Tetragonal CePbCuO4 from first principles

This crystal was modelled from CeCdCuO4 (I4mm; itself made from Nd2CuO4 by substitution) by replacing Cd by Pb.

Method
The geometry is from r2SCAN (VASP, 520 eV cutoff) under symmetry constraints. Values from PBEsol (VASP) and the machine-learned potential SevenNet-0 follow a separate relaxation.

Computing times, on virtual CPUs of a shared Intel Xeon server
Method | k-points | One run
r2SCAN (VASP) | 9×9×9 | not given
r2SCAN (GPAW) | 9×9×9 | 12 min on 8 CPUs
PBEsol (VASP) | 9×9×9 | not given
LAK (VASP) | 9×9×9 | not given
SevenNet-0 | n/a | under 1 s on 1 CPU
One run is the wall time to compute the 7-atom cell from scratch, at fixed geometry with those k-points, plus any analysis of its bands, orbitals and charges, which differs between methods.

The density of states is a broadened average over interpolated bands, and can be 20% or more from the value at the Fermi level itself.

Structure
The crystal is tetragonal (I4mm). Its primitive cell in JSON:
{"lattice_angstrom": [[2.7449, 0.0, 2.7449], [2.7449, 0.0, -2.7449], [0.0, 6.7413, 2.7449]], "species": ["O", "O", "O", "O", "Cu", "Pb", "Ce"], "fractional": [[0.7315, 0.7685, 0.537], [0.2315, 0.2685, 0.537], [0.5287, 0.9713, 0.9426], [0.0287, 0.4713, 0.9426], [0.0126, 0.9874, 0.9747], [0.329, 0.671, 0.3421], [0.638, 0.362, 0.724]]}

Properties
Property | Method and value
Formation energy (eV/atom) | r2SCAN gives −2.107, PBEsol gives −1.948, SevenNet-0 gives −1.908
Volume per atom (Å³) | r2SCAN gives 14.51, PBEsol gives 14.12, SevenNet-0 gives 15.46
Bulk modulus (GPa) | SevenNet-0 gives 39
Density of states at E_F (states/eV per atom) | r2SCAN gives 0.11, PBEsol gives 0.12

It has no band gap in r2SCAN, and the states at the Fermi level are mainly Cu d and O p.

Stability
At 0 K, SevenNet-0 finds no imaginary vibration in a supercell of 28 atoms.